Crystal record: BaSc2O2 (I4/mmm)

BaSc2O2 was built from BaY2O2 (I4/mmm) by replacing Y by Sc.

r2SCAN: meta-GGA DFT (our DFT code), gave the structure
HSE06: hybrid DFT (our DFT code), relaxed for itself

Computing times, on virtual CPUs of a shared AMD EPYC server
Method | k-points | One run
r2SCAN (our DFT code) | 9×9×9 | 30 s on 1 CPU
r2SCAN (VASP) | 9×9×9 | not given
LAK (VASP) | 9×9×9 | not given
r2SCAN-L (VASP) | 9×9×9 | not given
HISS (our DFT code) | 7×7×7 | 28 s on 4 CPUs
HSE06 (our DFT code) | 7×7×7 | 27 s on 4 CPUs
One run is the wall time to compute the 5-atom cell from scratch, at fixed geometry with those k-points, plus any analysis of its bands, orbitals and charges, which differs between methods.

The plasma energy is the unscreened one, from the bands' slopes on the Fermi surface, which was sampled on a fine grid of its own, and not on the k-mesh. It is not the plasmon's energy, which is shifted by transitions between bands. Among metals that have been measured, Drude fits to optical data mostly come within 10% of such values for simple and noble metals. They are up to about 40% lower for transition metals and their compounds, and lower still for strongly correlated ones. The mean over directions is a root mean square. The product ρλ of resistivity and mean free path follows from the Fermi surface alone, which was sampled on a fine grid of its own, and not on the k-mesh. It assumes one mean free path λ for all electrons, and gives neither ρ nor λ by itself. The smaller it is, the less resistivity a thin film's or wire's surfaces add. As a guide to real films it is rough: among metals that have been measured, fits to resistivity against thickness match it for some, and are larger for most, at times tenfold. The mean over directions is a harmonic one. HSE06 tends to make a metal's bands too wide and its moments too large, so a GGA is often nearer to measurement.

data_BaSc2O2
_symmetry_space_group_name_H-M 'I4/mmm'
_symmetry_Int_Tables_number 139
_cell_length_a 3.826
_cell_length_b 3.826
_cell_length_c 16.776
_cell_angle_alpha 90
_cell_angle_beta 90
_cell_angle_gamma 90
loop_
_atom_site_label
_atom_site_fract_x
_atom_site_fract_y
_atom_site_fract_z
O1 0 0.5 0.25
Sc1 0 0 0.2994
Ba1 0 0 0

Property | Method and value
Formation energy (eV/atom) | r2SCAN gives −2.445, HSE06 gives −2.375
Volume per atom (Å³) | r2SCAN gives 24.56, HSE06 gives 24.48
Drude plasma energy (mean over directions), in eV | r2SCAN gives 1.86
Resistivity times mean free path, ρλ (mean over directions), in 10⁻¹⁶ Ω m² | r2SCAN gives 46.5

It has no band gap in r2SCAN. It has none in HISS or HSE06 either. LDA in the program Quantum ESPRESSO disagrees on the volume per atom, giving 22.67 Å³.

At 0 K, r2SCAN finds no imaginary vibration at the zone centre, though PBEsol in our DFT code finds an imaginary vibration in a supercell of 320 atoms, which may only come from too few k-points.